Relaxed structures: Al4Ga2Te3Se3

The amount of Pb in a sheet of Al4Ga2Te3Se3 was varied, by putting it in place of one Ga atom (next to 1 Al and 3 Se) in cells of 48 and 24 atoms. In each cell the atoms and the in-plane lattice relaxed.

Pb substituting for Ga (next to 1 Al and 3 Se) in a sheet of Al4Ga2Te3Se3, 25% Pb, spin-polarized, relaxed in PBE:
24
Lattice="-12.1256 -0.0013 0 -0.0007 -6.9601 0 0 0 17.9728" pbc="T T F"
Se -6.418 -3.372 6.364
Se -1.672 -3.357 6.361
Se -4.043 -0.398 6.423
Se -12.094 -6.909 6.571
Se -8.117 -6.903 6.572
Se -10.095 -3.448 6.56
Pb -4.042 -4.64 7.448
Al -12.045 -4.604 7.519
Al -6.15 -1.205 7.472
Al -1.938 -1.208 7.548
Al -8.157 -4.602 7.601
Ga -10.103 -1.135 7.751
Ga -12.113 -4.628 10.037
Ga -6.092 -1.178 9.996
Al -1.998 -1.174 10.122
Al -8.095 -4.629 10.171
Al -10.105 -1.158 10.279
Al -4.044 -4.624 10.389
Te -4.063 -0.081 11.433
Te -0.025 -6.925 11.462
Te -10.125 -3.504 11.5
Te -1.954 -3.465 11.506
Te -6.11 -3.43 11.512
Te -8.042 -0.002 11.467
